Relaxed structures: SrSe

One point defect at a time was put into SrSe: Se vacancy; Sr vacancy; Se interstitial. The perfect cell has 32 atoms. Its lattice was held, and the atoms relaxed.

A neutral Se vacancy in SrSe (Fm-3m), 32-atom cell, relaxed in r2SCAN:
{"group": "Im-3m", "cell": {"a": 12.547}, "sites": [["Se", "6b", 0, 0, 0.5], ["Se", "24h", 0, 0.2498, 0.2498], ["Sr", "8c", 0.25, 0.25, 0.25], ["Sr", "12d", 0, 0.25, 0.5], ["Sr", "12e", 0, 0, 0.2489]]}

A neutral Se vacancy in SrSe (Fm-3m), 32-atom cell, relaxed in PBE:
{"group": "Im-3m", "cell": {"a": 12.59}, "sites": [["Se", "6b", 0, 0, 0.5], ["Se", "24h", 0, 0.2497, 0.2497], ["Sr", "8c", 0.25, 0.25, 0.25], ["Sr", "12d", 0, 0.25, 0.5], ["Sr", "12e", 0, 0, 0.249]]}

A neutral Sr vacancy in SrSe (Fm-3m), 32-atom cell, spin-polarized, relaxed in r2SCAN:
{"group": "Im-3m", "cell": {"a": 12.547}, "sites": [["Se", "8c", 0.25, 0.25, 0.25], ["Se", "12d", 0, 0.25, 0.5], ["Se", "12e", 0, 0, 0.2567], ["Sr", "6b", 0, 0, 0.5], ["Sr", "24h", 0, 0.2479, 0.2479]]}

A neutral Sr vacancy in SrSe (Fm-3m), 32-atom cell, spin-polarized, relaxed in PBE:
{"group": "Im-3m", "cell": {"a": 12.59}, "sites": [["Se", "8c", 0.25, 0.25, 0.25], ["Se", "12d", 0, 0.25, 0.5], ["Se", "12e", 0, 0, 0.2572], ["Sr", "6b", 0, 0, 0.5], ["Sr", "24h", 0, 0.2478, 0.2478]]}

A neutral Se interstitial in SrSe (Fm-3m), 32-atom cell, relaxed in r2SCAN:
{"group": "Fmm2", "cell": {"a": 12.547, "b": 17.745, "c": 17.745}, "sites": [["Se", "4a", 0, 0, 0.0012], ["Se", "4a", 0, 0, 0.2484], ["Se", "4a", 0, 0, 0.4802], ["Se", "4a", 0, 0, 0.6248], ["Se", "4a", 0, 0, 0.7694], ["Se", "8c", 0, 0.2456, 0.2548], ["Se", "8c", 0, 0.2456, 0.9948], ["Se", "16e", 0.2481, 0.1299, 0.1248], ["Se", "16e", 0.25, 0.124, 0.8748], ["Sr", "8b", 0.25, 0.25, 0.2528], ["Sr", "8b", 0.25, 0.25, 0.4969], ["Sr", "8c", 0, 0.1214, 0.1248], ["Sr", "8c", 0, 0.1258, 0.8781], ["Sr", "8c", 0, 0.1258, 0.3715], ["Sr", "8c", 0, 0.1549, 0.6249], ["Sr", "8d", 0.2448, 0, 0.503], ["Sr", "8d", 0.2448, 0, 0.7466]]}

A neutral Se interstitial in SrSe (Fm-3m), 32-atom cell, relaxed in PBE:
{"group": "Fmm2", "cell": {"a": 12.59, "b": 17.805, "c": 17.805}, "sites": [["Se", "4a", 0, 0, 0.0012], ["Se", "4a", 0, 0, 0.2485], ["Se", "4a", 0, 0, 0.4799], ["Se", "4a", 0, 0, 0.6249], ["Se", "4a", 0, 0, 0.7698], ["Se", "8c", 0, 0.2455, 0.2548], ["Se", "8c", 0, 0.2455, 0.9949], ["Se", "16e", 0.248, 0.1299, 0.1248], ["Se", "16e", 0.25, 0.124, 0.3748], ["Sr", "8b", 0.25, 0.25, 0.2527], ["Sr", "8b", 0.25, 0.25, 0.4969], ["Sr", "8c", 0, 0.1211, 0.1248], ["Sr", "8c", 0, 0.126, 0.3715], ["Sr", "8c", 0, 0.126, 0.8782], ["Sr", "8c", 0, 0.1551, 0.6248], ["Sr", "8d", 0.2448, 0, 0.7467], ["Sr", "8d", 0.2448, 0, 0.5029]]}
